Relaxed structures from a DFT study of O on Si's site in Si (Fd-3m)

They can include metastable forms and reference structures, such as a clean host or a free molecule. Learned potentials proposed many of the starting structures, and made any amorphous part.

A periodic cell (OSi53), relaxed in r2SCAN with forces of up to 0.29 eV/Å left:
54
Lattice="8.1665 -8.1665 0 8.1665 0 8.1665 0 -8.1665 8.1665" pbc="T T T"
Si 4.756 -3.39 2.081
Si 7.493 -6.129 2.177
Si 2 -0.64 2.164
Si 3.39 -4.762 3.428
Si 8.835 -10.211 3.471
Si 6.105 -7.489 3.473
Si 7.466 -8.855 4.828
Si 4.736 -6.103 4.815
Si 10.219 -6.102 4.83
Si 2.051 -3.415 4.816
Si 7.465 -3.375 4.816
Si 4.775 -0.688 4.816
Si 8.798 -12.95 6.119
Si 3.364 -7.514 6.119
Si 6.094 -10.22 6.17
Si 11.578 -10.217 6.174
Si 8.841 -7.478 6.167
Si 6.106 -4.745 6.17
Si 1.81 -6.336 7.426
Si 7.702 -0.45 7.414
Si 7.471 -11.583 7.503
Si 4.729 -8.844 7.505
Si 10.208 -8.846 7.514
Si 7.474 -6.111 7.516
Si 12.95 -6.109 7.505
Si 10.211 -3.365 7.508
Si 4.758 -3.4 7.555
O 0.68 -7.487 8.032
Si 11.424 -13.063 8.825
Si 14.423 -10.064 8.814
Si 6.166 -12.969 8.894
Si 8.838 -10.219 8.862
Si 3.342 -10.143 8.902
Si 6.098 -7.48 8.863
Si 11.582 -7.476 8.861
Si 8.843 -4.736 8.862
Si 10.189 -11.605 10.204
Si 7.472 -8.846 10.204
Si 12.97 -8.827 10.201
Si 4.712 -6.133 10.209
Si 10.21 -6.11 10.204
Si 7.493 -3.349 10.203
Si 14.257 -12.892 11.515
Si 11.594 -10.228 11.514
Si 11.57 -15.642 11.639
Si 8.852 -12.91 11.64
Si 6.126 -10.193 11.597
Si 8.841 -7.478 11.552
Si 12.925 -11.56 12.925
Si 10.232 -8.865 12.858
Si 7.453 -6.087 12.857
Si 14.313 -15.602 14.28
Si 11.587 -12.897 14.338
Si 8.884 -10.171 14.283

A periodic cell (OSi53, charge -2), relaxed in r2SCAN with forces of up to 0.29 eV/Å left:
54
Lattice="8.1665 -8.1665 0 8.1665 0 8.1665 0 -8.1665 8.1665" pbc="T T T"
O 8.834 -7.497 1.926
Si 4.754 -3.411 1.997
Si 7.665 -6.324 2.197
Si 1.845 -0.503 2.196
Si 8.806 -10.248 3.436
Si 6.084 -7.526 3.437
Si 3.397 -4.77 3.375
Si 7.441 -8.892 4.801
Si 4.731 -6.132 4.755
Si 10.236 -6.094 4.802
Si 2.035 -3.436 4.755
Si 7.474 -3.387 4.755
Si 4.777 -0.693 4.752
Si 8.865 -13.001 6.103
Si 11.576 -10.234 6.109
Si 3.333 -7.469 6.1
Si 8.838 -7.494 6.113
Si 6.098 -4.756 6.109
Si 6.083 -10.251 6.164
Si 7.492 -11.634 7.464
Si 10.207 -8.865 7.46
Si 4.7 -8.841 7.463
Si 1.79 -6.381 7.516
Si 7.468 -6.124 7.459
Si 12.981 -6.147 7.463
Si 4.753 -3.412 7.51
Si 10.183 -3.353 7.462
Si 7.721 -0.439 7.523
Si 11.453 -13.045 8.693
Si 14.388 -10.109 8.691
Si 8.838 -10.238 8.821
Si 6.096 -7.495 8.82
Si 11.581 -7.493 8.818
Si 8.839 -4.751 8.819
Si 6.236 -13.057 8.888
Si 3.274 -10.099 8.885
Si 10.215 -11.625 10.141
Si 12.972 -8.865 10.14
Si 4.707 -6.119 10.14
Si 7.464 -3.36 10.139
Si 7.475 -8.858 10.167
Si 10.202 -6.131 10.165
Si 14.264 -12.918 11.486
Si 6.113 -10.221 11.54
Si 11.582 -10.234 11.486
Si 8.838 -7.493 11.533
Si 11.589 -15.626 11.602
Si 8.871 -12.909 11.6
Si 12.921 -11.578 12.888
Si 10.221 -8.877 12.857
Si 7.455 -6.111 12.858
Si 14.344 -15.689 14.268
Si 11.595 -12.905 14.333
Si 8.81 -10.151 14.271

A periodic cell (OSi53, charge -1, net moment 1 μB), relaxed in r2SCAN with forces of up to 0.23 eV/Å left:
54
Lattice="8.1665 -8.1665 0 8.1665 0 8.1665 0 -8.1665 8.1665" pbc="T T T"
O 8.837 -7.494 1.888
Si 4.753 -3.413 2.01
Si 7.668 -6.324 2.211
Si 1.842 -0.5 2.211
Si 3.393 -4.774 3.379
Si 8.798 -10.246 3.455
Si 6.087 -7.533 3.456
Si 7.44 -8.893 4.823
Si 4.731 -6.125 4.76
Si 10.236 -6.096 4.822
Si 2.042 -3.435 4.761
Si 7.465 -3.389 4.758
Si 4.776 -0.7 4.757
Si 8.822 -12.987 6.079
Si 11.575 -10.232 6.118
Si 3.345 -7.511 6.078
Si 8.838 -7.494 6.128
Si 6.1 -4.758 6.118
Si 6.077 -10.256 6.169
Si 1.8 -6.367 7.434
Si 7.715 -0.45 7.437
Si 7.481 -11.631 7.474
Si 4.702 -8.852 7.473
Si 10.209 -8.865 7.469
Si 7.468 -6.123 7.469
Si 12.976 -6.137 7.47
Si 4.756 -3.41 7.507
Si 10.194 -3.356 7.471
Si 11.448 -13.051 8.73
Si 14.398 -10.1 8.728
Si 8.838 -10.24 8.821
Si 6.092 -7.495 8.821
Si 11.585 -7.493 8.819
Si 8.838 -4.747 8.82
Si 6.235 -13.059 8.893
Si 3.274 -10.098 8.893
Si 10.204 -11.625 10.151
Si 7.47 -8.862 10.16
Si 12.971 -8.857 10.152
Si 4.708 -6.129 10.152
Si 10.206 -6.126 10.159
Si 7.474 -3.361 10.151
Si 14.257 -12.91 11.481
Si 6.114 -10.218 11.543
Si 11.588 -10.242 11.481
Si 8.838 -7.495 11.511
Si 11.587 -15.62 11.62
Si 8.879 -12.911 11.619
Si 10.223 -8.88 12.826
Si 7.452 -6.109 12.826
Si 12.921 -11.577 12.89
Si 14.33 -15.649 14.243
Si 8.85 -10.168 14.244
Si 11.598 -12.899 14.335

A periodic cell (OSi53, charge -1, net moment 1 μB), relaxed in r2SCAN with forces of up to 0.26 eV/Å left:
54
Lattice="8.1665 -8.1665 0 8.1665 0 8.1665 0 -8.1665 8.1665" pbc="T T T"
Si 7.678 -6.029 1.825
Si 1.927 -0.742 1.912
Si 4.751 -3.478 2.044
Si 6.233 -7.466 3.274
Si 8.861 -10.273 3.37
Si 3.39 -4.837 3.414
Si 7.489 -8.882 4.694
Si 10.207 -6.186 4.711
Si 4.744 -0.716 4.741
Si 4.738 -6.21 4.771
Si 2.031 -3.466 4.761
Si 7.46 -3.464 4.752
Si 8.794 -12.946 6.123
Si 11.558 -10.253 6.111
Si 6.082 -10.184 6.08
Si 8.83 -7.525 6.092
Si 6.093 -4.821 6.118
Si 3.241 -7.51 6.262
Si 7.441 -11.537 7.436
Si 4.693 -8.9 7.495
Si 10.197 -8.878 7.459
Si 7.461 -6.185 7.469
Si 12.941 -6.182 7.452
Si 4.74 -3.451 7.475
Si 10.207 -3.484 7.457
Si 7.529 -0.764 7.516
Si 1.821 -6.064 7.678
Si 6.117 -12.94 8.793
Si 14.292 -10.27 8.822
Si 8.828 -10.224 8.836
Si 6.083 -7.533 8.839
Si 11.57 -7.526 8.832
Si 8.829 -4.827 8.834
O 8.846 -14.669 8.861
Si 11.55 -12.935 8.867
Si 3.365 -10.294 8.866
Si 10.223 -11.535 10.22
Si 7.456 -8.884 10.203
Si 12.966 -8.868 10.177
Si 4.715 -6.18 10.204
Si 10.193 -6.184 10.198
Si 7.467 -3.468 10.198
Si 11.494 -15.767 11.494
Si 14.263 -12.991 11.56
Si 8.871 -12.932 11.559
Si 6.103 -10.262 11.566
Si 11.587 -10.179 11.583
Si 8.824 -7.531 11.578
Si 12.917 -11.602 12.908
Si 7.454 -6.175 12.934
Si 10.171 -8.886 12.961
Si 14.317 -15.75 14.315
Si 11.57 -13.002 14.257
Si 8.817 -10.288 14.296

A periodic cell (OSi127, charge -1, net moment 1 μB), relaxed in r2SCAN with forces of up to 0.14 eV/Å left:
128
Lattice="10.8887 -10.8887 0 10.8887 0 10.8887 0 -10.8887 10.8887" pbc="T T T"
O 11.57 -10.207 1.844
Si 7.56 -6.199 2.023
Si 4.69 -3.329 2.023
Si 10.409 -9.047 2.197
Si 1.841 -0.48 2.197
Si 6.144 -7.489 3.398
Si 3.4 -4.744 3.398
Si 11.538 -12.944 3.463
Si 8.834 -10.238 3.463
Si 4.774 -6.114 4.741
Si 7.474 -3.414 4.74
Si 10.179 -11.598 4.837
Si 7.48 -8.845 4.785
Si 12.959 -8.818 4.838
Si 10.205 -6.119 4.784
Si 2.044 -3.409 4.784
Si 4.769 -0.683 4.785
Si 11.561 -15.66 6.133
Si 14.295 -12.935 6.147
Si 6.117 -10.216 6.133
Si 3.408 -7.481 6.099
Si 8.843 -7.482 6.148
Si 6.124 -4.764 6.125
Si 8.821 -12.957 6.185
Si 11.569 -10.209 6.158
Si 10.202 -14.319 7.518
Si 7.458 -11.575 7.518
Si 12.934 -11.573 7.51
Si 4.749 -8.847 7.472
Si 10.204 -8.843 7.51
Si 15.681 -8.84 7.519
Si 2.042 -6.14 7.473
Si 7.478 -6.117 7.502
Si 12.937 -6.096 7.519
Si 4.771 -3.411 7.502
Si 10.207 -3.388 7.472
Si 7.5 -0.682 7.472
Si 11.581 -18.411 8.815
Si 14.29 -15.675 8.848
Si 17.036 -12.93 8.848
Si 3.366 -10.196 8.814
Si 6.102 -7.487 8.848
Si 8.847 -4.742 8.848
Si 8.845 -15.688 8.881
Si 6.09 -12.933 8.881
Si 11.567 -12.943 8.866
Si 8.834 -10.21 8.866
Si 14.304 -10.207 8.865
Si 11.571 -7.474 8.865
Si 10.23 -17.071 10.207
Si 7.473 -14.304 10.218
Si 12.934 -14.311 10.212
Si 10.201 -11.576 10.217
Si 15.673 -11.572 10.212
Si 4.706 -11.547 10.206
Si 1.867 -9.022 10.178
Si 18.434 -8.87 10.206
Si 7.466 -8.844 10.212
Si 12.937 -8.84 10.217
Si 4.723 -6.165 10.227
Si 10.205 -6.105 10.211
Si 15.666 -6.112 10.218
Si 7.527 -3.362 10.227
Si 12.907 -3.344 10.206
Si 10.387 -0.502 10.18
Si 14.185 -18.481 11.496
Si 17.014 -15.652 11.542
Si 19.843 -12.823 11.494
Si 9.011 -18.539 11.605
Si 6.125 -15.652 11.598
Si 11.569 -15.682 11.568
Si 8.836 -12.941 11.576
Si 14.301 -12.94 11.562
Si 3.238 -12.766 11.605
Si 6.094 -10.209 11.568
Si 11.569 -10.208 11.569
Si 17.044 -10.208 11.567
Si 8.837 -7.476 11.562
Si 14.302 -7.476 11.576
Si 11.569 -4.734 11.567
Si 12.935 -17.057 12.91
Si 10.209 -14.31 12.92
Si 15.665 -14.302 12.919
Si 7.467 -11.569 12.92
Si 12.937 -11.576 12.917
Si 18.419 -11.573 12.91
Si 4.72 -8.843 12.91
Si 10.201 -8.84 12.917
Si 15.672 -8.848 12.92
Si 7.475 -6.113 12.919
Si 12.929 -6.106 12.92
Si 10.204 -3.358 12.909
Si 16.988 -18.371 14.264
Si 8.849 -15.673 14.286
Si 14.295 -15.678 14.264
Si 19.733 -15.627 14.265
Si 6.104 -12.928 14.287
Si 11.57 -12.941 14.274
Si 17.039 -12.933 14.265
Si 8.837 -10.207 14.274
Si 14.301 -10.21 14.274
Si 11.568 -7.476 14.275
Si 14.304 -21.066 14.352
Si 11.6 -18.362 14.352
Si 12.935 -14.311 15.624
Si 10.204 -11.573 15.625
Si 15.672 -11.574 15.624
Si 7.466 -8.843 15.624
Si 12.934 -8.844 15.625
Si 10.203 -6.105 15.624
Si 15.653 -17.013 15.653
Si 18.374 -14.291 15.654
Si 17.021 -21.09 17.021
Si 19.722 -18.362 16.974
Si 17.014 -15.652 17.019
Si 11.576 -15.645 17.021
Si 8.841 -12.937 16.986
Si 14.304 -12.944 16.974
Si 11.569 -10.209 16.982
Si 14.318 -18.348 17.074
Si 12.944 -11.584 18.321
Si 10.194 -8.833 18.321
Si 18.379 -17.018 18.371
Si 15.648 -14.287 18.371
Si 19.773 -21.111 19.703
Si 11.556 -12.893 19.703
Si 17.049 -18.373 19.771
Si 14.293 -15.617 19.771

A periodic cell (OSi127), relaxed in r2SCAN with forces of up to 0.20 eV/Å left:
128
Lattice="10.8887 -10.8887 0 10.8887 0 10.8887 0 -10.8887 10.8887" pbc="T T T"
Si 7.526 -6.165 2.05
Si 4.722 -3.361 2.049
Si 10.297 -8.936 2.16
Si 1.953 -0.592 2.162
Si 6.139 -7.491 3.415
Si 3.396 -4.748 3.414
Si 11.555 -12.92 3.458
Si 8.857 -10.221 3.458
Si 10.195 -11.582 4.832
Si 7.489 -8.84 4.798
Si 12.943 -8.834 4.832
Si 4.767 -6.119 4.763
Si 10.202 -6.128 4.799
Si 2.046 -3.4 4.799
Si 7.48 -3.406 4.763
Si 4.761 -0.686 4.8
Si 11.557 -15.657 6.133
Si 6.12 -10.219 6.132
Si 3.399 -7.488 6.11
Si 6.124 -4.763 6.134
Si 8.831 -12.945 6.17
Si 14.296 -12.935 6.164
Si 11.569 -10.208 6.167
Si 8.841 -7.48 6.165
Si 10.204 -14.308 7.516
Si 7.468 -11.572 7.516
Si 12.932 -11.572 7.521
Si 4.757 -8.844 7.477
Si 10.205 -8.844 7.52
Si 15.669 -8.844 7.516
Si 2.043 -6.132 7.479
Si 7.473 -6.113 7.519
Si 12.932 -6.108 7.516
Si 4.775 -3.414 7.518
Si 10.205 -3.395 7.478
Si 7.493 -0.683 7.479
Si 11.535 -18.38 8.797
Si 3.397 -10.241 8.796
Si 8.839 -15.674 8.868
Si 14.284 -15.673 8.858
Si 6.102 -12.937 8.868
Si 11.566 -12.94 8.87
Si 17.034 -12.923 8.858
Si 8.837 -10.21 8.87
Si 14.3 -10.205 8.87
Si 6.103 -7.493 8.859
Si 11.57 -7.476 8.87
Si 8.854 -4.742 8.858
Si 1.83 -9.058 10.081
Si 10.419 -0.469 10.08
Si 10.208 -17.047 10.216
Si 7.471 -14.305 10.218
Si 12.929 -14.308 10.223
Si 4.729 -11.568 10.216
Si 10.201 -11.575 10.225
Si 15.668 -11.568 10.222
Si 7.469 -8.848 10.222
Si 12.935 -8.841 10.225
Si 18.408 -8.847 10.216
Si 4.69 -6.198 10.23
Si 10.208 -6.108 10.222
Si 15.666 -6.11 10.218
Si 12.929 -3.369 10.216
Si 7.56 -3.329 10.23
O 0.682 -10.21 10.574
Si 14.126 -18.538 11.542
Si 17.013 -15.652 11.546
Si 19.899 -12.766 11.544
Si 8.943 -18.47 11.609
Si 6.124 -15.652 11.603
Si 11.564 -15.677 11.574
Si 8.834 -12.942 11.575
Si 14.3 -12.939 11.571
Si 3.305 -12.833 11.608
Si 6.099 -10.212 11.574
Si 11.568 -10.208 11.575
Si 17.038 -10.203 11.574
Si 8.837 -7.476 11.57
Si 14.303 -7.473 11.574
Si 11.573 -4.738 11.574
Si 12.912 -17.059 12.929
Si 10.202 -14.308 12.928
Si 15.663 -14.303 12.925
Si 7.469 -11.575 12.928
Si 12.935 -11.574 12.926
Si 18.419 -11.551 12.929
Si 4.718 -8.864 12.928
Si 10.202 -8.841 12.926
Si 15.668 -8.841 12.928
Si 7.473 -6.113 12.926
Si 12.936 -6.108 12.928
Si 10.225 -3.358 12.929
Si 14.282 -21.083 14.347
Si 11.582 -18.384 14.347
Si 16.981 -18.371 14.266
Si 8.852 -15.667 14.304
Si 14.293 -15.683 14.265
Si 19.731 -15.621 14.265
Si 6.108 -12.924 14.303
Si 11.568 -12.941 14.277
Si 17.044 -12.933 14.265
Si 8.835 -10.209 14.277
Si 14.302 -10.207 14.277
Si 11.569 -7.474 14.277
Si 12.932 -14.316 15.621
Si 10.207 -11.57 15.63
Si 15.677 -11.573 15.621
Si 7.46 -8.844 15.621
Si 12.931 -8.846 15.63
Si 10.204 -6.1 15.621
Si 15.646 -17.019 15.657
Si 18.379 -14.286 15.657
Si 17.018 -21.086 17.023
Si 19.708 -18.348 16.954
Si 17.013 -15.652 17.007
Si 11.579 -15.648 17.021
Si 14.317 -12.956 16.954
Si 8.849 -12.927 16.999
Si 11.569 -10.207 16.986
Si 14.306 -18.359 17.059
Si 12.959 -11.598 18.298
Si 10.178 -8.818 18.298
Si 18.373 -17.012 18.367
Si 15.652 -14.291 18.368
Si 19.741 -21.063 19.686
Si 11.602 -12.925 19.685
Si 17.035 -18.367 19.757
Si 14.298 -15.63 19.756

A periodic cell (OSi127, charge -2), relaxed in r2SCAN with forces of up to 0.13 eV/Å left:
128
Lattice="10.8887 -10.8887 0 10.8887 0 10.8887 0 -10.8887 10.8887" pbc="T T T"
O 11.57 -10.209 1.883
Si 7.564 -6.202 2.013
Si 4.687 -3.324 2.011
Si 10.409 -9.046 2.176
Si 1.845 -0.482 2.177
Si 11.537 -12.938 3.439
Si 8.839 -10.241 3.437
Si 6.146 -7.494 3.388
Si 3.395 -4.741 3.387
Si 4.772 -6.117 4.73
Si 7.479 -3.41 4.731
Si 10.18 -11.597 4.821
Si 7.49 -8.854 4.768
Si 12.959 -8.818 4.821
Si 10.215 -6.128 4.769
Si 2.035 -3.401 4.769
Si 4.763 -0.674 4.77
Si 11.567 -15.657 6.121
Si 14.291 -12.93 6.129
Si 6.123 -10.21 6.12
Si 11.569 -10.208 6.137
Si 3.407 -7.479 6.094
Si 8.847 -7.486 6.129
Si 6.126 -4.764 6.108
Si 8.826 -12.951 6.175
Si 10.203 -14.319 7.509
Si 7.459 -11.575 7.51
Si 12.931 -11.569 7.496
Si 4.755 -8.851 7.464
Si 10.208 -8.846 7.495
Si 15.681 -8.841 7.509
Si 2.036 -6.137 7.469
Si 7.482 -6.12 7.487
Si 12.936 -6.098 7.51
Si 4.77 -3.407 7.484
Si 10.213 -3.393 7.464
Si 7.498 -0.673 7.469
Si 11.627 -18.425 8.833
Si 14.291 -15.667 8.832
Si 17.029 -12.928 8.832
Si 3.356 -10.152 8.828
Si 6.109 -7.486 8.834
Si 8.848 -4.747 8.834
Si 8.854 -15.692 8.874
Si 6.085 -12.923 8.874
Si 11.571 -12.942 8.852
Si 8.835 -10.206 8.852
Si 14.304 -10.208 8.851
Si 11.568 -7.473 8.852
Si 10.248 -17.077 10.195
Si 7.474 -14.303 10.204
Si 12.934 -14.309 10.208
Si 10.204 -11.573 10.205
Si 15.671 -11.572 10.208
Si 4.7 -11.529 10.195
Si 18.438 -8.886 10.194
Si 7.468 -8.844 10.208
Si 12.935 -8.842 10.206
Si 4.742 -6.145 10.214
Si 10.206 -6.106 10.208
Si 15.665 -6.112 10.203
Si 7.506 -3.381 10.215
Si 12.89 -3.339 10.193
Si 1.903 -8.992 10.257
Si 10.354 -0.541 10.258
Si 14.225 -18.435 11.49
Si 17.015 -15.654 11.537
Si 19.797 -12.863 11.49
Si 9.013 -18.54 11.583
Si 6.125 -15.652 11.591
Si 11.573 -15.684 11.564
Si 8.838 -12.938 11.564
Si 14.301 -12.939 11.561
Si 3.235 -12.764 11.581
Si 6.092 -10.203 11.565
Si 11.57 -10.208 11.563
Si 17.046 -10.212 11.564
Si 8.839 -7.477 11.56
Si 14.301 -7.476 11.564
Si 11.565 -4.73 11.565
Si 12.95 -17.044 12.912
Si 10.213 -14.307 12.912
Si 15.665 -14.304 12.921
Si 7.47 -11.565 12.912
Si 12.936 -11.574 12.919
Si 18.406 -11.589 12.913
Si 15.669 -8.851 12.912
Si 4.729 -8.827 12.911
Si 10.204 -8.842 12.918
Si 7.476 -6.115 12.921
Si 12.927 -6.108 12.912
Si 10.188 -3.367 12.911
Si 14.301 -21.064 14.329
Si 11.602 -18.365 14.327
Si 16.999 -18.373 14.271
Si 8.855 -15.673 14.277
Si 14.294 -15.666 14.273
Si 19.734 -15.638 14.271
Si 6.104 -12.923 14.277
Si 11.568 -12.939 14.275
Si 17.026 -12.933 14.273
Si 8.838 -10.209 14.274
Si 14.301 -10.206 14.275
Si 11.571 -7.476 14.274
Si 12.937 -14.299 15.637
Si 10.21 -11.567 15.632
Si 15.661 -11.575 15.636
Si 7.479 -8.841 15.635
Si 12.929 -8.848 15.631
Si 10.202 -6.117 15.636
Si 15.653 -17.014 15.654
Si 18.377 -14.291 15.653
Si 17.018 -21.093 17.01
Si 19.739 -18.378 16.999
Si 11.572 -15.65 17.009
Si 17.015 -15.652 17.013
Si 8.841 -12.934 16.984
Si 14.289 -12.926 17
Si 11.569 -10.207 16.999
Si 14.312 -18.352 17.063
Si 18.381 -17.019 18.369
Si 15.648 -14.286 18.368
Si 12.93 -11.568 18.361
Si 10.21 -8.848 18.363
Si 19.786 -21.154 19.723
Si 11.513 -12.882 19.716
Si 17.054 -18.381 19.762
Si 14.284 -15.612 19.762

A periodic cell (OSi127, charge -1, net moment 1 μB), relaxed in r2SCAN with forces of up to 0.10 eV/Å left:
128
Lattice="10.8887 -10.8887 0 10.8887 0 10.8887 0 -10.8887 10.8887" pbc="T T T"
O 11.571 -10.208 1.819
Si 7.563 -6.202 2.018
Si 4.687 -3.327 2.018
Si 10.414 -9.053 2.189
Si 1.838 -0.477 2.19
Si 6.149 -7.493 3.394
Si 3.395 -4.739 3.394
Si 11.535 -12.935 3.455
Si 8.843 -10.242 3.454
Si 4.775 -6.113 4.734
Si 7.474 -3.414 4.734
Si 10.18 -11.597 4.839
Si 7.489 -8.851 4.779
Si 12.958 -8.82 4.838
Si 10.212 -6.128 4.779
Si 2.038 -3.4 4.779
Si 4.761 -0.677 4.779
Si 11.562 -15.654 6.125
Si 14.29 -12.929 6.139
Si 6.124 -10.215 6.125
Si 3.411 -7.477 6.093
Si 8.848 -7.487 6.139
Si 6.125 -4.764 6.118
Si 8.824 -12.953 6.186
Si 11.569 -10.208 6.155
Si 10.204 -14.318 7.52
Si 7.459 -11.573 7.521
Si 12.933 -11.572 7.51
Si 4.756 -8.847 7.464
Si 10.205 -8.844 7.51
Si 15.679 -8.844 7.52
Si 2.041 -6.132 7.464
Si 7.482 -6.121 7.493
Si 12.934 -6.099 7.521
Si 4.768 -3.407 7.493
Si 10.208 -3.396 7.464
Si 7.494 -0.68 7.465
Si 11.597 -18.406 8.816
Si 14.29 -15.67 8.838
Si 17.031 -12.928 8.838
Si 3.371 -10.18 8.816
Si 6.107 -7.487 8.838
Si 8.848 -4.746 8.838
Si 8.849 -15.689 8.879
Si 6.088 -12.928 8.879
Si 11.57 -12.942 8.864
Si 8.835 -10.207 8.864
Si 14.303 -10.209 8.864
Si 11.568 -7.474 8.864
Si 10.239 -17.071 10.206
Si 7.474 -14.303 10.214
Si 12.936 -14.311 10.214
Si 10.203 -11.575 10.218
Si 15.672 -11.575 10.214
Si 4.706 -11.539 10.206
Si 1.911 -8.977 10.189
Si 18.432 -8.878 10.206
Si 7.467 -8.841 10.214
Si 12.935 -8.842 10.217
Si 4.732 -6.157 10.217
Si 10.202 -6.106 10.214
Si 15.664 -6.114 10.214
Si 7.518 -3.371 10.217
Si 12.9 -3.345 10.206
Si 10.338 -0.551 10.189
Si 14.209 -18.457 11.512
Si 17.013 -15.653 11.541
Si 19.817 -12.848 11.512
Si 9.016 -18.543 11.593
Si 6.125 -15.653 11.596
Si 11.573 -15.682 11.568
Si 8.837 -12.94 11.572
Si 14.303 -12.942 11.566
Si 3.235 -12.762 11.593
Si 6.094 -10.203 11.568
Si 11.569 -10.208 11.57
Si 17.043 -10.213 11.568
Si 8.835 -7.474 11.566
Si 14.3 -7.476 11.572
Si 11.564 -4.733 11.568
Si 12.941 -17.049 12.922
Si 10.21 -14.31 12.921
Si 15.666 -14.305 12.927
Si 7.467 -11.567 12.92
Si 12.937 -11.577 12.921
Si 18.409 -11.581 12.922
Si 4.729 -8.836 12.922
Si 10.201 -8.84 12.921
Si 15.67 -8.849 12.92
Si 7.473 -6.112 12.928
Si 12.928 -6.107 12.92
Si 10.197 -3.368 12.923
Si 14.296 -21.063 14.343
Si 11.603 -18.37 14.343
Si 16.994 -18.369 14.276
Si 8.854 -15.677 14.283
Si 14.297 -15.672 14.276
Si 19.731 -15.633 14.276
Si 6.1 -12.923 14.283
Si 11.569 -12.94 14.275
Si 17.032 -12.935 14.276
Si 8.837 -10.208 14.275
Si 14.301 -10.208 14.275
Si 11.569 -7.476 14.275
Si 12.936 -14.305 15.634
Si 10.205 -11.573 15.629
Si 15.665 -11.575 15.634
Si 7.473 -8.842 15.634
Si 12.933 -8.844 15.63
Si 10.203 -6.113 15.634
Si 15.652 -17.014 15.665
Si 18.375 -14.291 15.664
Si 17.015 -21.09 17.014
Si 19.734 -18.373 16.987
Si 11.576 -15.651 17.013
Si 17.014 -15.653 17.023
Si 8.838 -12.939 16.982
Si 14.293 -12.932 16.987
Si 11.569 -10.208 16.985
Si 14.314 -18.352 17.074
Si 12.934 -11.574 18.343
Si 10.204 -8.844 18.343
Si 18.383 -17.022 18.374
Si 15.644 -14.284 18.374
Si 19.767 -21.125 19.705
Si 11.541 -12.899 19.705
Si 17.05 -18.377 19.768
Si 14.288 -15.615 19.768

A periodic cell (OSi53), relaxed in r2SCAN with forces of up to 0.25 eV/Å left:
54
Lattice="8.1665 -8.1665 0 8.1665 0 8.1665 0 -8.1665 8.1665" pbc="T T T"
Si 1.918 -0.57 1.799
Si 7.408 -6.065 2.101
Si 4.698 -3.354 2.08
Si 8.827 -10.135 3.338
Si 6.071 -7.443 3.437
Si 3.352 -4.747 3.427
Si 7.456 -8.825 4.746
Si 10.166 -6.114 4.743
Si 4.695 -6.093 4.809
Si 1.998 -3.392 4.785
Si 7.432 -3.349 4.81
Si 4.73 -0.657 4.787
Si 6.127 -10.225 6.104
Si 11.546 -10.207 6.142
Si 3.358 -7.524 6.138
Si 8.823 -7.482 6.124
Si 8.802 -13.014 6.2
Si 6.085 -4.744 6.154
Si 7.45 -11.588 7.497
Si 4.768 -8.865 7.457
Si 10.182 -8.841 7.49
Si 7.462 -6.118 7.481
Si 12.93 -6.109 7.499
Si 4.732 -3.393 7.518
Si 10.209 -3.425 7.457
Si 1.901 -6.378 7.582
Si 7.716 -0.559 7.578
O 1.008 -7.823 8.494
Si 3.36 -10.184 8.81
Si 8.821 -10.216 8.846
Si 6.103 -7.489 8.839
Si 11.554 -7.478 8.847
Si 8.832 -4.759 8.84
Si 11.471 -13.015 8.866
Si 6.077 -12.901 8.89
Si 14.352 -10.132 8.863
Si 10.164 -11.586 10.211
Si 7.46 -8.848 10.201
Si 12.927 -8.82 10.211
Si 4.741 -6.136 10.207
Si 10.189 -6.116 10.203
Si 7.476 -3.398 10.206
Si 11.478 -15.653 11.506
Si 11.568 -10.225 11.536
Si 8.784 -12.895 11.602
Si 14.272 -12.931 11.558
Si 6.088 -10.172 11.593
Si 8.827 -7.486 11.56
Si 12.916 -11.575 12.913
Si 10.207 -8.862 12.883
Si 7.464 -6.125 12.916
Si 11.566 -12.955 14.27
Si 8.87 -10.179 14.305
Si 14.352 -15.632 14.364

A periodic cell (OSi53), relaxed in r2SCAN with forces of up to 0.19 eV/Å left:
54
Lattice="8.1665 -8.1665 0 8.1665 0 8.1665 0 -8.1665 8.1665" pbc="T T T"
O 8.853 -7.477 1.509
Si 4.769 -3.395 1.973
Si 7.705 -6.331 2.054
Si 1.832 -0.459 2.051
Si 8.829 -10.173 3.391
Si 6.159 -7.504 3.393
Si 3.423 -4.743 3.368
Si 4.796 -6.098 4.707
Si 2.067 -3.371 4.709
Si 7.475 -3.415 4.704
Si 4.747 -0.689 4.703
Si 7.465 -8.868 4.795
Si 10.241 -6.089 4.79
Si 8.846 -12.913 6.087
Si 11.573 -10.193 6.108
Si 3.421 -7.485 6.085
Si 8.854 -7.477 6.114
Si 6.137 -4.758 6.107
Si 6.109 -10.223 6.166
Si 2.2 -5.968 7.333
Si 4.772 -3.392 7.447
Si 7.362 -0.8 7.354
Si 7.491 -11.594 7.49
Si 4.739 -8.84 7.489
Si 10.215 -8.836 7.469
Si 7.495 -6.115 7.469
Si 12.968 -6.118 7.485
Si 10.212 -3.362 7.485
Si 11.598 -12.901 8.844
Si 8.856 -10.208 8.83
Si 14.28 -10.217 8.842
Si 6.124 -7.475 8.83
Si 11.585 -7.479 8.832
Si 8.852 -4.745 8.832
Si 6.245 -13.041 8.879
Si 3.29 -10.085 8.878
Si 10.215 -11.559 10.194
Si 7.487 -8.844 10.178
Si 12.937 -8.841 10.195
Si 4.773 -6.116 10.195
Si 10.222 -6.109 10.179
Si 7.49 -3.394 10.195
Si 6.117 -10.212 11.529
Si 8.854 -7.477 11.532
Si 11.546 -15.62 11.554
Si 8.877 -12.95 11.555
Si 14.296 -12.92 11.565
Si 11.577 -10.202 11.565
Si 12.936 -11.562 12.928
Si 10.204 -8.83 12.898
Si 7.5 -6.128 12.899
Si 14.288 -15.645 14.253
Si 11.595 -12.902 14.331
Si 8.853 -10.207 14.254
